Relaxed structures: NbMo3S4Se4

The amount of Fe in a sheet of NbMo3S4Se4 was varied, by putting it in place of one Mo atom (next to 2 S and 4 Se) in cells of 36 and 24 atoms. In each cell the atoms and the in-plane lattice relaxed.

A sheet of NbMo3S4Se4, relaxed in r2SCAN:
12
Lattice="11.4465 0 0 0 3.3039 0 0 0 16.3485" pbc="T T F"
Se 9.472 0 6.522
Se 0.938 1.652 6.531
S 3.909 0 6.631
S 6.661 1.652 6.647
Mo 5.763 0 8.176
Mo 11.394 0 8.176
Nb 2.968 1.652 8.176
Mo 8.504 1.652 8.176
S 3.909 0 9.721
S 6.661 1.652 9.705
Se 9.472 0 9.83
Se 0.938 1.652 9.821

A sheet of NbMo3S4Se4, relaxed in PBEsol:
12
Lattice="11.2752 0 0 0 3.2561 0 0 0 16.3485" pbc="T T F"
Se 9.334 0 6.512
Se 0.919 1.628 6.518
S 3.848 0 6.628
S 6.564 1.628 6.642
Mo 5.677 0 8.176
Mo 11.227 0 8.176
Nb 2.913 1.628 8.176
Mo 8.383 1.628 8.176
S 3.848 0 9.724
S 6.564 1.628 9.71
Se 9.334 0 9.84
Se 0.919 1.628 9.834

A sheet of NbMo3S4Se4, relaxed in HSE06:
12
Lattice="11.3281 0 0 0 3.2713 0 0 0 16.3485" pbc="T T F"
Se 9.372 0 6.526
Se 0.922 1.636 6.536
S 3.871 0 6.634
S 6.594 1.636 6.652
Mo 5.706 0 8.176
Mo 11.272 0 8.176
Nb 2.941 1.636 8.176
Mo 8.419 1.636 8.176
S 3.871 0 9.718
S 6.594 1.636 9.7
Se 9.372 0 9.826
Se 0.922 1.636 9.816

Fe substituting for Mo (next to 2 S and 4 Se) in a sheet of NbMo3S4Se4, 11.1% Fe, relaxed in r2SCAN:
36
Lattice="11.3509 0 0 0 9.859 0 0 0 16.3485" pbc="T T F"
Se 0.938 1.643 6.494
Se 0.933 4.932 6.507
Se 9.408 6.573 6.505
Se 0.933 8.214 6.507
S 3.88 0.008 6.616
Se 9.362 0.075 6.604
Se 9.362 3.212 6.604
S 3.88 3.278 6.616
S 6.6 4.936 6.631
S 3.859 6.573 6.619
S 6.6 8.209 6.631
S 6.668 1.643 6.698
Mo 11.341 0.002 8.176
Nb 2.921 1.643 8.176
Fe 8.383 1.643 8.176
Mo 5.722 3.289 8.176
Mo 11.341 3.285 8.176
Nb 2.927 4.919 8.176
Mo 8.424 4.945 8.176
Mo 5.705 6.573 8.176
Mo 11.306 6.573 8.176
Nb 2.927 8.226 8.176
Mo 8.424 8.2 8.176
Mo 5.722 9.856 8.176
S 3.88 0.008 9.736
Se 9.362 0.075 9.748
S 6.668 1.643 9.654
Se 9.362 3.212 9.748
S 3.88 3.278 9.736
S 6.6 4.936 9.72
S 3.859 6.573 9.733
S 6.6 8.209 9.72
Se 0.933 4.932 9.845
Se 9.408 6.573 9.846
Se 0.933 8.214 9.845
Se 0.938 1.643 9.857

Fe substituting for Mo (next to 2 S and 4 Se) in a sheet of NbMo3S4Se4, 11.1% Fe, relaxed in PBEsol:
36
Lattice="11.1692 0 0 0 9.7095 0 0 0 16.3485" pbc="T T F"
Se 0.925 1.618 6.479
Se 0.912 4.855 6.498
Se 9.258 6.473 6.491
Se 0.912 8.091 6.498
S 3.821 0.009 6.608
Se 9.211 0.08 6.595
S 3.821 3.227 6.608
Se 9.211 3.157 6.595
S 6.493 4.865 6.623
S 3.791 6.473 6.613
S 6.493 8.081 6.623
S 6.572 1.618 6.692
Mo 11.159 0.01 8.176
Nb 2.87 1.618 8.176
Fe 8.258 1.618 8.176
Mo 5.637 3.243 8.176
Mo 11.159 3.226 8.176
Nb 2.878 4.84 8.176
Mo 8.291 4.871 8.176
Mo 5.61 6.473 8.176
Mo 11.119 6.473 8.176
Nb 2.878 8.106 8.176
Mo 8.291 8.075 8.176
Mo 5.637 9.703 8.176
S 3.821 0.009 9.744
S 6.572 1.618 9.659
S 3.821 3.227 9.744
S 6.493 4.865 9.729
S 3.791 6.473 9.739
S 6.493 8.081 9.729
Se 9.211 0.08 9.757
Se 9.211 3.157 9.757
Se 0.925 1.618 9.873
Se 0.912 4.855 9.854
Se 9.258 6.473 9.861
Se 0.912 8.091 9.854

Fe substituting for Mo (next to 2 S and 4 Se) in a sheet of NbMo3S4Se4, 11.1% Fe, relaxed in HSE06:
36
Lattice="11.2245 0 0 0 9.7565 0 0 0 16.3485" pbc="T T F"
Se 0.921 1.626 6.493
Se 0.921 4.884 6.512
Se 9.299 6.504 6.506
Se 0.921 8.124 6.512
S 3.837 0.011 6.618
Se 9.259 0.077 6.607
S 3.837 3.241 6.618
Se 9.259 3.175 6.607
S 6.529 4.884 6.636
S 3.819 6.504 6.624
S 6.529 8.125 6.636
S 6.596 1.626 6.699
Mo 5.666 0.003 8.176
Nb 2.875 1.626 8.176
Fe 8.289 1.626 8.176
Mo 5.666 3.249 8.176
Mo 11.211 3.255 8.176
Nb 2.896 4.862 8.176
Mo 8.336 4.891 8.176
Mo 5.646 6.504 8.176
Mo 11.171 6.504 8.176
Nb 2.896 8.147 8.176
Mo 8.336 8.118 8.176
Mo 11.211 9.753 8.176
S 3.837 0.011 9.734
Se 9.259 0.077 9.745
S 6.596 1.626 9.652
S 3.837 3.241 9.734
Se 9.259 3.175 9.745
S 6.529 4.884 9.716
S 3.819 6.504 9.728
S 6.529 8.125 9.716
Se 0.921 4.884 9.84
Se 9.299 6.504 9.845
Se 0.921 8.124 9.84
Se 0.921 1.626 9.859

Fe substituting for Mo (next to 2 S and 4 Se) in a sheet of NbMo3S4Se4, 16.7% Fe, relaxed in r2SCAN:
24
Lattice="11.2994 0 0 0 6.5495 0 0 0 16.3485" pbc="T T F"
Se 0.941 1.637 6.487
Se 0.932 4.912 6.482
S 3.853 0.001 6.604
Se 9.328 0.08 6.597
Se 9.328 3.194 6.597
S 3.853 3.273 6.604
S 6.575 4.912 6.616
S 6.626 1.637 6.696
Nb 2.899 1.637 8.176
Fe 8.341 1.637 8.176
Mo 5.691 3.283 8.176
Mo 11.297 3.279 8.176
Nb 2.893 4.912 8.176
Mo 8.378 4.912 8.176
Mo 5.691 6.541 8.176
Mo 11.297 6.545 8.176
S 3.853 0.001 9.748
S 6.626 1.637 9.656
S 3.853 3.273 9.748
S 6.575 4.912 9.736
Se 9.328 0.08 9.755
Se 9.328 3.194 9.755
Se 0.941 1.637 9.865
Se 0.932 4.912 9.87

Fe substituting for Mo (next to 2 S and 4 Se) in a sheet of NbMo3S4Se4, 16.7% Fe, relaxed in PBEsol:
24
Lattice="11.11 0 0 0 6.4453 0 0 0 16.3485" pbc="T T F"
Se 0.929 1.611 6.473
Se 0.91 4.834 6.472
S 3.789 0 6.594
Se 9.171 0.088 6.585
Se 9.171 3.135 6.585
S 3.789 3.222 6.594
S 6.464 4.834 6.605
S 6.519 1.611 6.69
Mo 11.103 0.005 8.176
Nb 2.85 1.611 8.176
Fe 8.205 1.611 8.176
Mo 5.599 3.236 8.176
Mo 11.103 3.218 8.176
Nb 2.842 4.834 8.176
Mo 8.239 4.834 8.176
Mo 5.599 6.432 8.176
S 6.519 1.611 9.662
S 6.464 4.834 9.747
S 3.789 0 9.758
Se 9.171 0.088 9.766
Se 9.171 3.135 9.766
S 3.789 3.222 9.758
Se 0.929 1.611 9.879
Se 0.91 4.834 9.88

Fe substituting for Mo (next to 2 S and 4 Se) in a sheet of NbMo3S4Se4, 16.7% Fe, relaxed in HSE06:
24
Lattice="11.1696 0 0 0 6.4779 0 0 0 16.3485" pbc="T T F"
Se 0.925 1.619 6.492
Se 0.927 4.858 6.478
S 3.81 0.001 6.606
Se 9.221 0.081 6.601
S 3.81 3.238 6.606
Se 9.221 3.158 6.601
S 6.502 4.858 6.618
S 6.548 1.619 6.697
Nb 2.862 1.619 8.176
Fe 8.239 1.619 8.176
Mo 5.634 3.243 8.176
Mo 11.164 3.253 8.176
Nb 2.849 4.858 8.176
Mo 8.283 4.858 8.176
Mo 5.634 6.474 8.176
Mo 11.164 6.464 8.176
S 3.81 0.001 9.746
S 6.548 1.619 9.655
S 3.81 3.238 9.746
S 6.502 4.858 9.734
Se 9.221 0.081 9.751
Se 9.221 3.158 9.751
Se 0.925 1.619 9.86
Se 0.927 4.858 9.874
